Relaxed structures: Ca2MnPd3As4

One point defect at a time was put into Ca2MnPd3As4: Pd-on-As antisite (site 2 of 3); Mn-on-Pd antisite (4-fold site). The perfect cell has 30 atoms. Its lattice was held, and the atoms relaxed.

Ca2MnPd3As4 (P-4m2), spin-polarized, relaxed in r2SCAN:
{"group": "P-4m2", "cell": {"a": 4.243, "c": 10.654}, "sites": [["As", "1c", 0.5, 0.5, 0.5], ["As", "1d", 0, 0, 0.5], ["As", "2g", 0, 0.5, 0.1375], ["Ca", "2g", 0, 0.5, 0.7476], ["Mn", "1a", 0, 0, 0], ["Pd", "1b", 0.5, 0.5, 0], ["Pd", "2g", 0, 0.5, 0.3697]]}

Ca2MnPd3As4 (P-4m2), spin-polarized, relaxed in PBEsol:
{"group": "P-4m2", "cell": {"a": 4.183, "c": 10.559}, "sites": [["As", "1c", 0.5, 0.5, 0.5], ["As", "1d", 0, 0, 0.5], ["As", "2g", 0, 0.5, 0.1331], ["Ca", "2g", 0, 0.5, 0.7508], ["Mn", "1a", 0, 0, 0], ["Pd", "1b", 0.5, 0.5, 0], ["Pd", "2g", 0, 0.5, 0.3647]]}

A neutral Pd-on-As antisite (site 2 of 3) in Ca2MnPd3As4 (P-4m2), 30-atom cell, spin-polarized, relaxed in r2SCAN:
{"group": "C222", "cell": {"a": 6.0, "b": 18.0, "c": 10.654}, "sites": [["As", "2c", 0, 0.5, 0.5], ["As", "4h", 0, 0.1513, 0.5], ["As", "4h", 0, 0.3311, 0.5], ["As", "4k", 0.25, 0.25, 0.1427], ["As", "8l", 0.2495, 0.4164, 0.8668], ["Ca", "4k", 0.25, 0.25, 0.7442], ["Ca", "8l", 0.2384, 0.0832, 0.2535], ["Mn", "2a", 0, 0, 0], ["Mn", "4g", 0, 0.331, 0], ["Pd", "2b", 0, 0.5, 0], ["Pd", "2d", 0, 0, 0.5], ["Pd", "4g", 0, 0.1683, 0], ["Pd", "4k", 0.25, 0.25, 0.3787], ["Pd", "8l", 0.2196, 0.4144, 0.6402]]}

A neutral Pd-on-As antisite (site 2 of 3) in Ca2MnPd3As4 (P-4m2), 30-atom cell, spin-polarized, relaxed in PBEsol:
{"group": "C222", "cell": {"a": 5.916, "b": 17.748, "c": 10.559}, "sites": [["As", "2c", 0, 0.5, 0.5], ["As", "4h", 0, 0.1509, 0.5], ["As", "4h", 0, 0.3308, 0.5], ["As", "4k", 0.25, 0.25, 0.1378], ["As", "8l", 0.2491, 0.0837, 0.8723], ["Ca", "4k", 0.25, 0.25, 0.7466], ["Ca", "8l", 0.2363, 0.0827, 0.2513], ["Mn", "2a", 0, 0, 0], ["Mn", "4g", 0, 0.3315, 0], ["Pd", "2b", 0, 0.5, 0], ["Pd", "2d", 0, 0, 0.5], ["Pd", "4g", 0, 0.1692, 0], ["Pd", "4k", 0.25, 0.25, 0.3725], ["Pd", "8l", 0.2186, 0.4148, 0.6452]]}

A neutral Mn-on-Pd antisite (4-fold site) in Ca2MnPd3As4 (P-4m2), 30-atom cell, spin-polarized, relaxed in r2SCAN:
{"group": "C222", "cell": {"a": 6.0, "b": 18.0, "c": 10.654}, "sites": [["As", "2c", 0, 0.5, 0.5], ["As", "2d", 0, 0, 0.5], ["As", "4h", 0, 0.1669, 0.5], ["As", "4h", 0, 0.3328, 0.5], ["As", "4k", 0.25, 0.25, 0.1371], ["As", "8l", 0.2419, 0.4178, 0.8618], ["Ca", "4k", 0.25, 0.25, 0.7442], ["Ca", "8l", 0.2448, 0.0855, 0.2607], ["Mn", "2a", 0, 0, 0], ["Mn", "2b", 0, 0.5, 0], ["Mn", "4g", 0, 0.329, 0], ["Pd", "4g", 0, 0.1622, 0], ["Pd", "4k", 0.25, 0.25, 0.3684], ["Pd", "8l", 0.2485, 0.4168, 0.63]]}

A neutral Mn-on-Pd antisite (4-fold site) in Ca2MnPd3As4 (P-4m2), 30-atom cell, spin-polarized, relaxed in PBEsol:
{"group": "C222", "cell": {"a": 5.916, "b": 17.748, "c": 10.559}, "sites": [["As", "2c", 0, 0.5, 0.5], ["As", "2d", 0, 0, 0.5], ["As", "4h", 0, 0.1672, 0.5], ["As", "4h", 0, 0.3324, 0.5], ["As", "4k", 0.25, 0.25, 0.1296], ["As", "8l", 0.2396, 0.4202, 0.867], ["Ca", "4k", 0.25, 0.25, 0.7524], ["Ca", "8l", 0.2455, 0.0847, 0.2535], ["Mn", "2a", 0, 0, 0], ["Mn", "2b", 0, 0.5, 0], ["Mn", "4g", 0, 0.3348, 0], ["Pd", "4g", 0, 0.1616, 0], ["Pd", "4k", 0.25, 0.25, 0.3621], ["Pd", "8l", 0.2488, 0.4163, 0.635]]}
